Monoclinic Cs3RbCu2P2 from first principles

Cs3RbCu2P2 was modelled from Cs3RbCu2As2 (Pm) by replacing As by P.

r2SCAN: meta-GGA DFT (our DFT code), gave the structure
HSE06: hybrid DFT (our DFT code), at the r2SCAN geometry
PBEsol: plane-wave DFT (our DFT code), relaxed for itself
DSH: dielectric-dependent hybrid DFT (our DFT code), at the r2SCAN geometry

Computing times, on virtual CPUs of a shared AMD EPYC server
Method | k-points | One run
r2SCAN (our DFT code) | 5×4×4 | 88 s on 1 CPU
PBEsol (our DFT code) | 5×4×4 | 41 s on 1 CPU
r2SCAN+D3(BJ) (our DFT code) | 5×4×4 | 47 s on 1 CPU
HSE06 (our DFT code) | 3×3×2 | 55 s on 1 CPU
DSH (our DFT code) | 3×3×2 | 66 s on 1 CPU
One run is the wall time to compute the 8-atom cell from scratch, at fixed geometry with those k-points, plus any analysis of its bands, orbitals and charges, which differs between methods. One run of DSH (our DFT code) leaves out the run for its permittivity.

The formation energy's elemental references include orthorhombic P. DSH is the doubly screened hybrid on PBE, with full exact exchange at short range, a share 1/ε∞ at long range, and a range that follows from the valence electrons' density. By the cell's electronic permittivity in r2SCAN, 1/ε∞ is 16.4%.

Property | Method and value
Band gap (eV) | r2SCAN gives 0.95, HSE06 gives 1.50, PBEsol gives 0.69, DSH gives 2.06
Formation energy (eV/atom) | r2SCAN gives −0.398, PBEsol gives −0.293
Volume per atom (Å³) | r2SCAN gives 32.18, PBEsol gives 30.55
Bulk modulus (GPa) | PBEsol gives 20
Harmonic-mean electron mass (m_e) | r2SCAN gives 0.407, PBEsol gives 0.383
Harmonic-mean hole mass (m_e) | r2SCAN gives 1.03, PBEsol gives 0.94
Shear modulus (GPa) | PBEsol gives 7
Debye temperature from elasticity (K) | PBEsol gives 134

In r2SCAN the gap is indirect; the valence edge is mainly P p and Cu d. Local-orbital vdW-DF2 in the program SIESTA disagrees on the volume per atom, giving 35.00 Å³.

At 0 K, r2SCAN finds no imaginary vibration at the zone centre.

Monoclinic, Pm (No. 6), with a = 6.317 Å, b = 6.244 Å, c = 7.005 Å, β = 111.3°
Cu 2c (0.492, 0.248, 0.822)
P 1a (0.300, 0, 0.598), 1b (0.669, 1/2, 0.048)
Rb 1b (0.290, 1/2, 0.336)
Cs 1a (0.035, 0, 0.995), 1a (0.688, 0, 0.320), 1b (0.951, 1/2, 0.658)